Computed properties of PbCuS2 (P4/mmm)

This crystal was modelled from SnCuSe2 (P4/mmm; itself made from AgSnS2 by substitution) by replacing Sn by Pb, then replacing Se by S.

Method
r2SCAN: meta-GGA DFT (our DFT code), gave the structure
PBEsol: plane-wave DFT (GPAW), relaxed for itself
MACE-MPA-0: machine-learned potential, relaxed for itself

Computing times, on virtual CPUs of a shared Intel Xeon (Granite Rapids) server
Method | k-points | One run
r2SCAN (our DFT code) | 9×9×6 | 38 s on 1 CPU
r2SCAN (VASP) | 9×9×6 | not given
PBEsol (GPAW) | 9×9×6 | not given
r2SCAN+D3(BJ) (VASP) | 9×9×6 | not given
MACE-MPA-0 | n/a | under 1 s on 1 CPU
One run is the wall time to compute the 4-atom cell from scratch, at fixed geometry with those k-points, plus any analysis of its bands, orbitals and charges, which differs between methods.

A machine-learned potential finds that this structure, once disturbed, distorts and gains at least 204 meV per atom. The density of states is a broadened average over interpolated bands, and can be 20% or more from the value at the Fermi level itself. The formation energy's elemental references include the S8 molecule. The Fermi velocity is from interpolated bands, which at times puts it 10 to 20% too low.

Structure
The crystal is tetragonal (P4/mmm). Its primitive cell in fractional coordinates:
a, b, c = 3.92, 3.92, 5.334 Å; α, β, γ = 90°, 90°, 90°
Cu 0 0 0
S 0 0 0.5
S 0.5 0.5 0
Pb 0.5 0.5 0.5

Properties
Formation energy (eV/atom): r2SCAN gives −0.177, PBEsol gives −0.102, MACE-MPA-0 gives −0.045
Volume per atom (Å³): r2SCAN gives 20.49, PBEsol gives 19.75, MACE-MPA-0 gives 20.89
Bulk modulus (GPa): MACE-MPA-0 gives 64
Density of states at E_F (states/eV per atom): r2SCAN gives 0.55, PBEsol gives 0.53
Highest phonon at Γ (cm⁻¹): MACE-MPA-0 gives 259
Mean Fermi velocity (10⁵ m/s): r2SCAN gives 5.0, PBEsol gives 5.3

It has no band gap in r2SCAN, and the states at the Fermi level are mainly S p and Cu d.

Stability
At 0 K, local-orbital LDA in the program SIESTA finds it unstable, with imaginary vibration at the zone centre (down to 122i cm⁻¹).